Relaxed structures: Al2TiO5

In Al2TiO5, one Ti atom in 6 was replaced by Zr, Sb or Ta. All runs used one cell of 48 atoms, in which the atoms and the lattice relaxed.

Zr substituting for Ti in Al2TiO5 (Cmcm), 1 in 6, relaxed in r2SCAN:
{"group": "Amm2", "cell": {"a": 9.785, "b": 10.781, "c": 9.388}, "sites": [["Al", "4c", 0.2018, 0, 0.4757], ["Al", "4c", 0.3098, 0, 0.1953], ["Al", "8f", 0.1978, 0.169, 0.9717], ["Al", "8f", 0.3059, 0.1675, 0.6927], ["O", "2a", 0, 0, 0.5723], ["O", "2b", 0.5, 0, 0.0968], ["O", "4c", 0.1421, 0, 0.2951], ["O", "4c", 0.188, 0, 0.0179], ["O", "4c", 0.319, 0, 0.6482], ["O", "4c", 0.3716, 0, 0.3798], ["O", "4d", 0, 0.1749, 0.0604], ["O", "4e", 0.5, 0.1678, 0.5977], ["O", "8f", 0.1338, 0.1684, 0.7882], ["O", "8f", 0.1877, 0.1655, 0.5232], ["O", "8f", 0.318, 0.166, 0.1447], ["O", "8f", 0.3677, 0.1686, 0.877], ["Ti", "2b", 0.5, 0, 0.5206], ["Ti", "4d", 0, 0.1644, 0.6502], ["Ti", "4e", 0.5, 0.1672, 0.0163], ["Zr", "2a", 0, 0, 0.147]]}

Zr substituting for Ti in Al2TiO5 (Cmcm), 1 in 6, relaxed in PBEsol:
{"group": "Amm2", "cell": {"a": 9.75, "b": 10.817, "c": 9.401}, "sites": [["Al", "4c", 0.2008, 0, 0.476], ["Al", "4c", 0.3099, 0, 0.195], ["Al", "8f", 0.1973, 0.169, 0.972], ["Al", "8f", 0.3064, 0.1674, 0.6925], ["O", "2a", 0, 0, 0.572], ["O", "2b", 0.5, 0, 0.097], ["O", "4c", 0.1412, 0, 0.2949], ["O", "4c", 0.1883, 0, 0.0182], ["O", "4c", 0.319, 0, 0.6481], ["O", "4c", 0.3719, 0, 0.3799], ["O", "4d", 0, 0.1746, 0.0602], ["O", "4e", 0.5, 0.1676, 0.5979], ["O", "8f", 0.1332, 0.1682, 0.788], ["O", "8f", 0.187, 0.1655, 0.5233], ["O", "8f", 0.3182, 0.1661, 0.1445], ["O", "8f", 0.3683, 0.1687, 0.8772], ["Ti", "2b", 0.5, 0, 0.5212], ["Ti", "4d", 0, 0.1644, 0.6493], ["Ti", "4e", 0.5, 0.1672, 0.0173], ["Zr", "2a", 0, 0, 0.1459]]}

Zr substituting for Ti in Al2TiO5 (Cmcm), 1 in 6, relaxed in r2SCAN+rVV10:
{"group": "Amm2", "cell": {"a": 9.757, "b": 10.771, "c": 9.37}, "sites": [["Al", "4c", 0.2013, 0, 0.4757], ["Al", "4c", 0.31, 0, 0.1955], ["Al", "8f", 0.1975, 0.1689, 0.9716], ["Al", "8f", 0.3061, 0.1675, 0.6928], ["O", "2a", 0, 0, 0.5713], ["O", "2b", 0.5, 0, 0.0975], ["O", "4c", 0.1419, 0, 0.295], ["O", "4c", 0.1883, 0, 0.0175], ["O", "4c", 0.3188, 0, 0.6487], ["O", "4c", 0.3716, 0, 0.3801], ["O", "4d", 0, 0.1748, 0.0595], ["O", "4e", 0.5, 0.1677, 0.5985], ["O", "8f", 0.1336, 0.1684, 0.788], ["O", "8f", 0.1876, 0.1655, 0.5228], ["O", "8f", 0.3179, 0.166, 0.1451], ["O", "8f", 0.3678, 0.1687, 0.8772], ["Ti", "2b", 0.5, 0, 0.5213], ["Ti", "4d", 0, 0.1644, 0.6494], ["Ti", "4e", 0.5, 0.1672, 0.017], ["Zr", "2a", 0, 0, 0.1464]]}

Sb substituting for Ti in Al2TiO5 (Cmcm), 1 in 6, spin-polarized, relaxed in r2SCAN:
{"group": "Amm2", "cell": {"a": 9.779, "b": 10.817, "c": 9.382}, "sites": [["Al", "4c", 0.2007, 0, 0.4761], ["Al", "4c", 0.3124, 0, 0.194], ["Al", "8f", 0.1982, 0.1699, 0.9718], ["Al", "8f", 0.3056, 0.1673, 0.6928], ["O", "2a", 0, 0, 0.5691], ["O", "2b", 0.5, 0, 0.0974], ["O", "4c", 0.144, 0, 0.2921], ["O", "4c", 0.1887, 0, 0.0175], ["O", "4c", 0.319, 0, 0.6481], ["O", "4c", 0.3707, 0, 0.3796], ["O", "4d", 0, 0.1755, 0.064], ["O", "4e", 0.5, 0.1674, 0.5974], ["O", "8f", 0.1347, 0.1686, 0.789], ["O", "8f", 0.1878, 0.1651, 0.5229], ["O", "8f", 0.3182, 0.1663, 0.1443], ["O", "8f", 0.3682, 0.1685, 0.877], ["Sb", "2a", 0, 0, 0.1488], ["Ti", "2b", 0.5, 0, 0.5208], ["Ti", "4d", 0, 0.1629, 0.651], ["Ti", "4e", 0.5, 0.168, 0.0166]]}

Sb substituting for Ti in Al2TiO5 (Cmcm), 1 in 6, spin-polarized, relaxed in PBEsol:
{"group": "Amm2", "cell": {"a": 9.751, "b": 10.855, "c": 9.404}, "sites": [["Al", "4c", 0.2008, 0, 0.477], ["Al", "4c", 0.3133, 0, 0.1939], ["Al", "8f", 0.1974, 0.17, 0.972], ["Al", "8f", 0.3063, 0.1674, 0.6926], ["O", "2a", 0, 0, 0.5695], ["O", "2b", 0.5, 0, 0.0973], ["O", "4c", 0.1453, 0, 0.2928], ["O", "4c", 0.1893, 0, 0.0169], ["O", "4c", 0.3194, 0, 0.6484], ["O", "4c", 0.3718, 0, 0.3801], ["O", "4d", 0, 0.1767, 0.0616], ["O", "4e", 0.5, 0.1674, 0.5979], ["O", "8f", 0.1339, 0.1688, 0.7885], ["O", "8f", 0.1877, 0.165, 0.5234], ["O", "8f", 0.3186, 0.1663, 0.144], ["O", "8f", 0.3686, 0.1688, 0.8772], ["Sb", "2a", 0, 0, 0.1488], ["Ti", "2b", 0.5, 0, 0.522], ["Ti", "4d", 0, 0.1629, 0.6501], ["Ti", "4e", 0.5, 0.1681, 0.0173]]}

Sb substituting for Ti in Al2TiO5 (Cmcm), 1 in 6, spin-polarized, relaxed in r2SCAN+rVV10:
{"group": "Amm2", "cell": {"a": 9.751, "b": 10.806, "c": 9.363}, "sites": [["Al", "4c", 0.2002, 0, 0.4761], ["Al", "4c", 0.3127, 0, 0.1942], ["Al", "8f", 0.1979, 0.1698, 0.9717], ["Al", "8f", 0.3059, 0.1673, 0.6929], ["O", "2a", 0, 0, 0.5679], ["O", "2b", 0.5, 0, 0.0981], ["O", "4c", 0.1438, 0, 0.2919], ["O", "4c", 0.1888, 0, 0.017], ["O", "4c", 0.3188, 0, 0.6485], ["O", "4c", 0.3707, 0, 0.3799], ["O", "4d", 0, 0.1753, 0.0634], ["O", "4e", 0.5, 0.1674, 0.5983], ["O", "8f", 0.1346, 0.1686, 0.7888], ["O", "8f", 0.1878, 0.1652, 0.5225], ["O", "8f", 0.3181, 0.1663, 0.1447], ["O", "8f", 0.3683, 0.1685, 0.8772], ["Sb", "2a", 0, 0, 0.1481], ["Ti", "2b", 0.5, 0, 0.5216], ["Ti", "4d", 0, 0.1629, 0.6502], ["Ti", "4e", 0.5, 0.168, 0.0172]]}

Ta substituting for Ti in Al2TiO5 (Cmcm), 1 in 6, spin-polarized, relaxed in r2SCAN:
{"group": "Amm2", "cell": {"a": 9.739, "b": 10.796, "c": 9.379}, "sites": [["Al", "4c", 0.1984, 0, 0.4757], ["Al", "4c", 0.313, 0, 0.1951], ["Al", "8f", 0.1996, 0.1691, 0.9709], ["Al", "8f", 0.3054, 0.167, 0.6931], ["O", "2a", 0, 0, 0.5692], ["O", "2b", 0.5, 0, 0.1012], ["O", "4c", 0.1344, 0, 0.2906], ["O", "4c", 0.1814, 0, 0.0197], ["O", "4c", 0.3164, 0, 0.6463], ["O", "4c", 0.3672, 0, 0.3789], ["O", "4d", 0, 0.1672, 0.0675], ["O", "4e", 0.5, 0.1673, 0.5993], ["O", "8f", 0.1339, 0.1671, 0.7894], ["O", "8f", 0.1844, 0.1663, 0.521], ["O", "8f", 0.315, 0.1656, 0.1445], ["O", "8f", 0.3676, 0.1671, 0.8765], ["Ta", "2a", 0, 0, 0.1444], ["Ti", "2b", 0.5, 0, 0.5217], ["Ti", "4d", 0, 0.1637, 0.6494], ["Ti", "4e", 0.5, 0.1676, 0.0183]]}

Ta substituting for Ti in Al2TiO5 (Cmcm), 1 in 6, spin-polarized, relaxed in PBEsol (doubtful):
{"group": "Amm2", "cell": {"a": 9.711, "b": 10.828, "c": 9.39}, "sites": [["Al", "4c", 0.1981, 0, 0.4761], ["Al", "4c", 0.313, 0, 0.1949], ["Al", "8f", 0.1993, 0.1692, 0.9711], ["Al", "8f", 0.3059, 0.1671, 0.6928], ["O", "2a", 0, 0, 0.5694], ["O", "2b", 0.5, 0, 0.1007], ["O", "4c", 0.1339, 0, 0.2906], ["O", "4c", 0.1814, 0, 0.0196], ["O", "4c", 0.3169, 0, 0.6464], ["O", "4c", 0.3679, 0, 0.3791], ["O", "4d", 0, 0.1676, 0.0674], ["O", "4e", 0.5, 0.1674, 0.5993], ["O", "8f", 0.1333, 0.1672, 0.7892], ["O", "8f", 0.1843, 0.1662, 0.5212], ["O", "8f", 0.3151, 0.1656, 0.1444], ["O", "8f", 0.3682, 0.1672, 0.8766], ["Ta", "2a", 0, 0, 0.1434], ["Ti", "2b", 0.5, 0, 0.5225], ["Ti", "4d", 0, 0.1638, 0.6488], ["Ti", "4e", 0.5, 0.1675, 0.019]]}

Ta substituting for Ti in Al2TiO5 (Cmcm), 1 in 6, spin-polarized, relaxed in r2SCAN+rVV10:
{"group": "Amm2", "cell": {"a": 9.713, "b": 10.784, "c": 9.361}, "sites": [["Al", "4c", 0.1981, 0, 0.4757], ["Al", "4c", 0.313, 0, 0.1953], ["Al", "8f", 0.1993, 0.1691, 0.9708], ["Al", "8f", 0.3056, 0.167, 0.6933], ["O", "2a", 0, 0, 0.5683], ["O", "2b", 0.5, 0, 0.1017], ["O", "4c", 0.1343, 0, 0.2904], ["O", "4c", 0.1816, 0, 0.0193], ["O", "4c", 0.3163, 0, 0.6467], ["O", "4c", 0.3674, 0, 0.3792], ["O", "4d", 0, 0.1672, 0.0667], ["O", "4e", 0.5, 0.1673, 0.6], ["O", "8f", 0.1338, 0.1672, 0.7893], ["O", "8f", 0.1846, 0.1663, 0.5206], ["O", "8f", 0.3148, 0.1656, 0.145], ["O", "8f", 0.3677, 0.1671, 0.8767], ["Ta", "2a", 0, 0, 0.1438], ["Ti", "2b", 0.5, 0, 0.5224], ["Ti", "4d", 0, 0.1638, 0.6487], ["Ti", "4e", 0.5, 0.1675, 0.0189]]}
